Relaxed structures: Fe5CoPt2Ni2

The amount of Cu in Fe5CoPt2Ni2 was varied, by putting it in place of one Fe atom (next to 4 Co, 4 Fe and 4 Pt) in cells of 20 and 10 atoms. In each cell the atoms and the lattice relaxed.

Cu substituting for Fe (next to 4 Co, 4 Fe and 4 Pt) in Fe5CoPt2Ni2 (Pmm2), 10% Cu, spin-polarized, relaxed in PBEsol (VASP):
20
Lattice="-2.6043 3.5375 0 -2.6043 -3.5375 0 2.6043 0 12.9422" pbc="T T T"
Pt -1.302 -1.769 1.17
Pt -1.302 1.769 1.17
Fe -2.604 0 2.587
Fe 0 0 2.6
Pt -1.302 -1.769 3.987
Pt -1.302 1.769 3.987
Fe -2.604 0 5.435
Cu 0 0 5.372
Co -1.302 -1.769 6.612
Co -1.302 1.769 6.612
Fe -2.604 0 7.836
Fe 0 0 7.814
Ni -1.302 -1.769 9.07
Ni -1.302 1.769 9.07
Fe -2.604 0 10.294
Fe 0 0 10.289
Ni -1.302 -1.769 11.518
Ni -1.302 1.769 11.518
Fe -2.604 0 12.714
Fe 0 0 12.71

Cu substituting for Fe (next to 4 Co, 4 Fe and 4 Pt) in Fe5CoPt2Ni2 (Pmm2), 20% Cu, spin-polarized, relaxed in PBEsol (VASP):
10
Lattice="2.6029 0 0 0 3.5311 0 0 0 12.9764" pbc="T T T"
Pt 1.301 1.766 1.168
Fe 0 0 2.606
Pt 1.301 1.766 3.999
Cu 0 0 5.392
Co 1.301 1.766 6.651
Fe 0 0 7.843
Ni 1.301 1.766 9.1
Fe 0 0 10.323
Ni 1.301 1.766 11.549
Fe 0 0 12.738
